Relaxed structures: V3Mn2ReCo3Pt3

Biaxial strain was applied to V3Mn2ReCo3Pt3 in the (100) plane. Positive strain is tensile. Indices refer to the conventional cell of the ordered crystal (P-1). The atoms and the rest of the lattice relaxed, so that the only stress is the imposed one.

V3Mn2ReCo3Pt3 (P-1), spin-polarized, relaxed in PBEsol (doubtful):
{"group": "P-1", "cell": {"a": 5.156, "b": 5.225, "c": 6.372, "alpha": 88.56, "beta": 89.81, "gamma": 60.65}, "sites": [["Co", "1a", 0, 0, 0], ["Co", "2i", 0.3323, 0.3333, 0.6664], ["Mn", "2i", 0.3336, 0.8325, 0.6685], ["Pt", "1d", 0.5, 0, 0], ["Pt", "2i", 0.1702, 0.6696, 0.3378], ["Re", "1c", 0, 0.5, 0], ["V", "1e", 0.5, 0.5, 0], ["V", "2i", 0.1687, 0.1667, 0.3348]]}

V3Mn2ReCo3Pt3 (P-1), -1.5% biaxial strain in the (100) plane, spin-polarized, relaxed in PBEsol (doubtful):
{"group": "P-1", "cell": {"a": 5.146, "b": 5.168, "c": 6.277, "alpha": 89.35, "beta": 88.56, "gamma": 61.39}, "sites": [["Co", "1h", 0.5, 0.5, 0.5], ["Co", "2i", 0.168, 0.1672, 0.8344], ["Mn", "2i", 0.3325, 0.8333, 0.1691], ["Pt", "1f", 0.5, 0, 0.5], ["Pt", "2i", 0.1696, 0.6709, 0.8382], ["Re", "1g", 0, 0.5, 0.5], ["V", "1b", 0, 0, 0.5], ["V", "2i", 0.3346, 0.3292, 0.1639]]}

V3Mn2ReCo3Pt3 (P-1), -1.5% biaxial strain in the (100) plane, spin-polarized, relaxed in r2SCAN (doubtful):
{"group": "P-1", "cell": {"a": 5.242, "b": 5.347, "c": 6.442, "alpha": 88.7, "beta": 89.26, "gamma": 60.94}, "sites": [["Co", "1d", 0.5, 0, 0], ["Co", "2i", 0.162, 0.6649, 0.3343], ["Mn", "2i", 0.3335, 0.3391, 0.6685], ["Pt", "1c", 0, 0.5, 0], ["Pt", "2i", 0.3425, 0.8336, 0.6623], ["Re", "1a", 0, 0, 0], ["V", "1e", 0.5, 0.5, 0], ["V", "2i", 0.1637, 0.1561, 0.3263]]}

V3Mn2ReCo3Pt3 (P-1), -0.75% biaxial strain in the (100) plane, spin-polarized, relaxed in PBEsol (doubtful):
{"group": "P-1", "cell": {"a": 5.161, "b": 5.185, "c": 6.325, "alpha": 88.56, "beta": 89.58, "gamma": 61.02}, "sites": [["Co", "1a", 0, 0, 0], ["Co", "2i", 0.3326, 0.3326, 0.666], ["Mn", "2i", 0.3334, 0.8325, 0.6688], ["Pt", "1d", 0.5, 0, 0], ["Pt", "2i", 0.1706, 0.6696, 0.338], ["Re", "1c", 0, 0.5, 0], ["V", "1e", 0.5, 0.5, 0], ["V", "2i", 0.1697, 0.166, 0.3355]]}

V3Mn2ReCo3Pt3 (P-1), -0.75% biaxial strain in the (100) plane, spin-polarized, relaxed in r2SCAN (doubtful):
{"group": "P-1", "cell": {"a": 5.282, "b": 5.335, "c": 6.491, "alpha": 88.99, "beta": 89.26, "gamma": 60.64}, "sites": [["Co", "1d", 0.5, 0, 0], ["Co", "2i", 0.1633, 0.6652, 0.3333], ["Mn", "2i", 0.3323, 0.3391, 0.6677], ["Pt", "1c", 0, 0.5, 0], ["Pt", "2i", 0.3414, 0.8338, 0.6624], ["Re", "1a", 0, 0, 0], ["V", "1e", 0.5, 0.5, 0], ["V", "2i", 0.1643, 0.1557, 0.3257]]}

V3Mn2ReCo3Pt3 (P-1), +0.75% biaxial strain in the (100) plane, spin-polarized, relaxed in PBEsol (doubtful):
{"group": "P-1", "cell": {"a": 5.151, "b": 5.231, "c": 6.42, "alpha": 88.51, "beta": 89.96, "gamma": 60.92}, "sites": [["Co", "1g", 0, 0.5, 0.5], ["Co", "2i", 0.3339, 0.834, 0.1668], ["Mn", "2i", 0.1662, 0.6675, 0.8317], ["Pt", "1h", 0.5, 0.5, 0.5], ["Pt", "2i", 0.1606, 0.1697, 0.8377], ["Re", "1f", 0.5, 0, 0.5], ["V", "1b", 0, 0, 0.5], ["V", "2i", 0.3351, 0.3325, 0.1659]]}

V3Mn2ReCo3Pt3 (P-1), +0.75% biaxial strain in the (100) plane, spin-polarized, relaxed in r2SCAN (doubtful):
{"group": "P-1", "cell": {"a": 5.313, "b": 5.343, "c": 6.588, "alpha": 90.26, "beta": 90.49, "gamma": 119.59}, "sites": [["Co", "1h", 0.5, 0.5, 0.5], ["Co", "2i", 0.1699, 0.8355, 0.832], ["Mn", "2i", 0.33, 0.6689, 0.1666], ["Pt", "1f", 0.5, 0, 0.5], ["Pt", "2i", 0.1742, 0.34, 0.8372], ["Re", "1b", 0, 0, 0.5], ["V", "1g", 0, 0.5, 0.5], ["V", "2i", 0.3198, 0.165, 0.175]]}

V3Mn2ReCo3Pt3 (P-1), +1.5% biaxial strain in the (100) plane, spin-polarized, relaxed in PBEsol (doubtful):
{"group": "P-1", "cell": {"a": 5.146, "b": 5.222, "c": 6.468, "alpha": 88.28, "beta": 89.74, "gamma": 61.52}, "sites": [["Co", "1g", 0, 0.5, 0.5], ["Co", "2i", 0.3333, 0.8348, 0.1673], ["Mn", "2i", 0.1662, 0.6676, 0.8319], ["Pt", "1h", 0.5, 0.5, 0.5], ["Pt", "2i", 0.1609, 0.1697, 0.8375], ["Re", "1f", 0.5, 0, 0.5], ["V", "1b", 0, 0, 0.5], ["V", "2i", 0.3349, 0.3317, 0.1666]]}

V3Mn2ReCo3Pt3 (P-1), +1.5% biaxial strain in the (100) plane, spin-polarized, relaxed in r2SCAN (doubtful):
{"group": "P-1", "cell": {"a": 5.303, "b": 5.335, "c": 6.637, "alpha": 90.55, "beta": 90.22, "gamma": 118.98}, "sites": [["Co", "1h", 0.5, 0.5, 0.5], ["Co", "2i", 0.1693, 0.835, 0.8313], ["Mn", "2i", 0.3305, 0.6693, 0.1659], ["Pt", "1f", 0.5, 0, 0.5], ["Pt", "2i", 0.1737, 0.3394, 0.837], ["Re", "1b", 0, 0, 0.5], ["V", "1g", 0, 0.5, 0.5], ["V", "2i", 0.3197, 0.1652, 0.1754]]}

V3Mn2ReCo3Pt3 (P-1), +1.5% biaxial strain in the (100) plane, other dimensions held, spin-polarized, relaxed in PBEsol (doubtful):
{"group": "P-1", "cell": {"a": 5.174, "b": 5.263, "c": 6.468, "alpha": 91.27, "beta": 90.19, "gamma": 118.93}, "sites": [["Co", "1e", 0.5, 0.5, 0], ["Co", "2i", 0.1668, 0.8349, 0.3325], ["Mn", "2i", 0.3337, 0.6679, 0.668], ["Pt", "1c", 0, 0.5, 0], ["Pt", "2i", 0.3391, 0.1699, 0.6626], ["Re", "1a", 0, 0, 0], ["V", "1d", 0.5, 0, 0], ["V", "2i", 0.1652, 0.3308, 0.3328]]}

V3Mn2ReCo3Pt3 (P-1), +1.5% biaxial strain in the (100) plane, other dimensions held, spin-polarized, relaxed in r2SCAN (doubtful):
{"group": "P-1", "cell": {"a": 5.344, "b": 5.371, "c": 6.638, "alpha": 89.99, "beta": 89.24, "gamma": 60.54}, "sites": [["Co", "1d", 0.5, 0, 0], ["Co", "2i", 0.1698, 0.665, 0.6686], ["Mn", "2i", 0.33, 0.831, 0.3341], ["Pt", "1e", 0.5, 0.5, 0], ["Pt", "2i", 0.1743, 0.1605, 0.6632], ["Re", "1c", 0, 0.5, 0], ["V", "1a", 0, 0, 0], ["V", "2i", 0.3184, 0.3353, 0.3241]]}
